Crystal record: KRb3AuBr2Cl (Pm)

This crystal was derived from Rb4AuBr2Cl (P2/m) by replacing 25% of the Rb by K in an ordered pattern.

Method
Structure relaxed by r2SCAN in the program VASP. Also run on that structure: HLE17 (VASP). Relaxed separately: PBEsol (VASP) and the machine-learned potential PET-OMAD-S.

Computing times, on virtual CPUs of a shared Intel Xeon server
Method | k-points | One run
r2SCAN (VASP) | 4×6×4 | not given
PBEsol (VASP) | 4×6×4 | not given
HLE17 (VASP) | 4×6×4 | not given
MN12-SX (VASP) | 2×3×2 | not given
HSE06 (Quantum ESPRESSO) | 2×3×2 | 4.7 min on 16 CPUs
PET-OMAD-S | n/a | under 1 s on 1 CPU
One run is the wall time to compute the 8-atom cell from scratch, at fixed geometry with those k-points, plus any analysis of its bands, orbitals and charges, which differs between methods.

The formation energy's elemental references include the Br2 molecule. HLE17 is the meta-GGA TPSS with its exchange raised by a quarter and its correlation halved, for band gaps.

Properties
Property | Method and value
Band gap (eV) | r2SCAN gives 3.79, PBEsol gives 3.42, HLE17 gives 4.12
Formation energy (eV/atom) | r2SCAN gives −1.649, PBEsol gives −1.423, PET-OMAD-S gives −1.407
Volume per atom (Å³) | r2SCAN gives 39.05, PBEsol gives 37.84, PET-OMAD-S gives 37.89
Bulk modulus (GPa) | r2SCAN gives 14, PBEsol gives 14, PET-OMAD-S gives 14
Shear modulus (GPa) | r2SCAN gives 7, PBEsol gives 7, PET-OMAD-S gives 7
Debye temperature from elasticity (K) | r2SCAN gives 137, PBEsol gives 134, PET-OMAD-S gives 136

In r2SCAN the gap is nearly direct; the valence edge is mainly Au s.

Stability
At 0 K, PBEsol finds no imaginary vibration at the zone centre. Its r2SCAN energy of mixing from Rb4AuBr2Cl and K4AuBr2Cl in the P2/m structure is +4 meV/atom.

Structure
The crystal is monoclinic (Pm). Its primitive cell in fractional coordinates:
a, b, c = 8.301, 4.787, 8.33 Å; α, β, γ = 90°, 109.27°, 90°
Cl 0.0078 0.5 0.508
Br 0.4914 0.5 0.992
Br 0.4958 0 0.5042
K 0.2443 0 0.7406
Rb 0.7567 0 0.2582
Rb 0.2468 0.5 0.256
Rb 0.7531 0.5 0.7447
Au 0.0041 0 0.9962